Relaxed structures: Li6PO5Br

One point defect at a time was put into Li6PO5Br: O vacancy (6-fold site); O vacancy (4-fold site); P vacancy. The perfect cell has 52 atoms. Its lattice was held, and the atoms relaxed.

Li6PO5Br (F-43m), relaxed in r2SCAN (our DFT code):
{"group": "F-43m", "cell": {"a": 8.272}, "sites": [["Br", "4c", 0.25, 0.25, 0.25], ["Li", "24f", 0, 0, 0.2329], ["O", "4a", 0, 0, 0], ["O", "16e", 0.1422, 0.1422, 0.6422], ["P", "4d", 0.25, 0.25, 0.75]]}

Li6PO5Br (F-43m), relaxed in PBEsol+D3(BJ) (SIESTA):
{"group": "F-43m", "cell": {"a": 8.197}, "sites": [["Br", "4c", 0.25, 0.25, 0.25], ["Li", "24f", 0, 0, 0.2324], ["O", "4a", 0, 0, 0], ["O", "16e", 0.14, 0.14, 0.64], ["P", "4d", 0.25, 0.25, 0.75]]}

A neutral O vacancy (6-fold site) in Li6PO5Br (F-43m), 52-atom cell, relaxed in r2SCAN (our DFT code):
{"group": "P-43m", "cell": {"a": 8.272}, "sites": [["Br", "4e", 0.2504, 0.2504, 0.2504], ["Li", "6f", 0, 0, 0.2467], ["Li", "6g", 0.2339, 0.5, 0.5], ["Li", "12h", 0, 0.2688, 0.5], ["O", "3c", 0, 0.5, 0.5], ["O", "4e", 0.3587, 0.3587, 0.6413], ["O", "12i", 0.1438, 0.1438, 0.6395], ["P", "4e", 0.2508, 0.2508, 0.7492]]}

A neutral O vacancy (6-fold site) in Li6PO5Br (F-43m), 52-atom cell, relaxed in PBEsol (our DFT code):
{"group": "P-43m", "cell": {"a": 8.269}, "sites": [["Br", "4e", 0.2501, 0.2501, 0.2501], ["Li", "6f", 0, 0, 0.2465], ["Li", "6g", 0.2337, 0.5, 0.5], ["Li", "12h", 0, 0.269, 0.5], ["O", "3c", 0, 0.5, 0.5], ["O", "4e", 0.3591, 0.3591, 0.6409], ["O", "12i", 0.1431, 0.1431, 0.6389], ["P", "4e", 0.2507, 0.2507, 0.7493]]}

A neutral O vacancy (6-fold site) in Li6PO5Br (F-43m), 52-atom cell, relaxed in PBEsol+D3(BJ) (SIESTA):
{"group": "P-43m", "cell": {"a": 8.197}, "sites": [["Br", "4e", 0.2499, 0.2499, 0.2499], ["Li", "6f", 0, 0, 0.2412], ["Li", "6g", 0.233, 0.5, 0.5], ["Li", "12h", 0, 0.2687, 0.5], ["O", "3c", 0, 0.5, 0.5], ["O", "4e", 0.3603, 0.3603, 0.6397], ["O", "12i", 0.1411, 0.1411, 0.6378], ["P", "4e", 0.2503, 0.2503, 0.7497]]}

A neutral P vacancy in Li6PO5Br (F-43m), 52-atom cell, spin-polarized, relaxed in r2SCAN (our DFT code):
{"group": "P-43m", "cell": {"a": 8.272}, "sites": [["Br", "1b", 0.5, 0.5, 0.5], ["Br", "3d", 0, 0, 0.5], ["Li", "12i", 0.0222, 0.2463, 0.2463], ["Li", "12i", 0.251, 0.251, 0.4844], ["O", "4e", 0.0995, 0.0995, 0.9005], ["O", "4e", 0.2525, 0.2525, 0.2525], ["O", "12i", 0.1071, 0.3916, 0.6084], ["P", "3c", 0, 0.5, 0.5]]}

A neutral P vacancy in Li6PO5Br (F-43m), 52-atom cell, spin-polarized, relaxed in PBEsol (our DFT code):
{"group": "P-43m", "cell": {"a": 8.269}, "sites": [["Br", "1b", 0.5, 0.5, 0.5], ["Br", "3d", 0, 0, 0.5], ["Li", "12i", 0.0215, 0.2458, 0.2458], ["Li", "12i", 0.2508, 0.2508, 0.4839], ["O", "4e", 0.0984, 0.0984, 0.9016], ["O", "4e", 0.252, 0.252, 0.252], ["O", "12i", 0.1076, 0.391, 0.609], ["P", "3c", 0, 0.5, 0.5]]}

A neutral P vacancy in Li6PO5Br (F-43m), 52-atom cell, spin-polarized, relaxed in PBEsol+D3(BJ) (SIESTA):
{"group": "P-43m", "cell": {"a": 8.197}, "sites": [["Br", "1b", 0.5, 0.5, 0.5], ["Br", "3d", 0, 0, 0.5], ["Li", "12i", 0.0202, 0.2452, 0.2452], ["Li", "12i", 0.2505, 0.2505, 0.4831], ["O", "4e", 0.0973, 0.0973, 0.9027], ["O", "4e", 0.2515, 0.2515, 0.2515], ["O", "12i", 0.1091, 0.3892, 0.6108], ["P", "3c", 0, 0.5, 0.5]]}
